Pd6NiIn2 (C2/m)

This crystal was built from Pd6AuIn2 (C2/m) by replacing Au by Ni.

Method
PBEsol: plane-wave DFT (VASP), gave the structure
PET-OMat-S: machine-learned potential, relaxed for itself
r2SCAN: meta-GGA DFT (VASP), relaxed for itself

Computing times, on virtual CPUs of a shared Intel Xeon server
Method | k-points | One run
PBEsol (VASP) | 8×8×4 | 98 s on 4 CPUs
r2SCAN (VASP) | 8×8×4 | 1.8 min on 16 CPUs
PET-OMat-S | n/a | under 1 s on 1 CPU
One run is the wall time to compute the 9-atom cell from scratch, at fixed geometry with those k-points, plus any analysis of its bands, orbitals and charges, which differs between methods.

A machine-learned potential finds that this structure, once disturbed, distorts and gains at least 30 meV per atom. The properties listed below are for a state with no moment on Ni. The density of states is a broadened average over interpolated bands, and can be 20% or more from the value at the Fermi level itself.

Structure
The crystal is monoclinic (C2/m). Its primitive cell in fractional coordinates:
a, b, c = 4.344, 4.344, 8.136 Å; α, β, γ = 95.11°, 95.11°, 63.55°
Pd 0.0028 0.0028 0.3272
Pd 0.9972 0.9972 0.6728
Pd 0.3309 0.3309 0.5538
Pd 0.6691 0.6691 0.4462
Pd 0.33 0.33 0.8979
Pd 0.67 0.67 0.1021
In 0.3358 0.3358 0.2241
In 0.6642 0.6642 0.7759
Ni 0 0 0

Stability
At 0 K, PET-OMat-S finds it unstable against strain.

Properties
Formation energy (eV/atom): PBEsol gives −0.316, PET-OMat-S gives −0.322
Volume per atom (Å³): PBEsol gives 15.19, PET-OMat-S gives 15.94, r2SCAN gives 15.58
Density of states at E_F (states/eV per atom): PBEsol gives 0.60, r2SCAN gives 0.57

It has no band gap in PBEsol, and the states at the Fermi level are mainly Pd d and Ni d.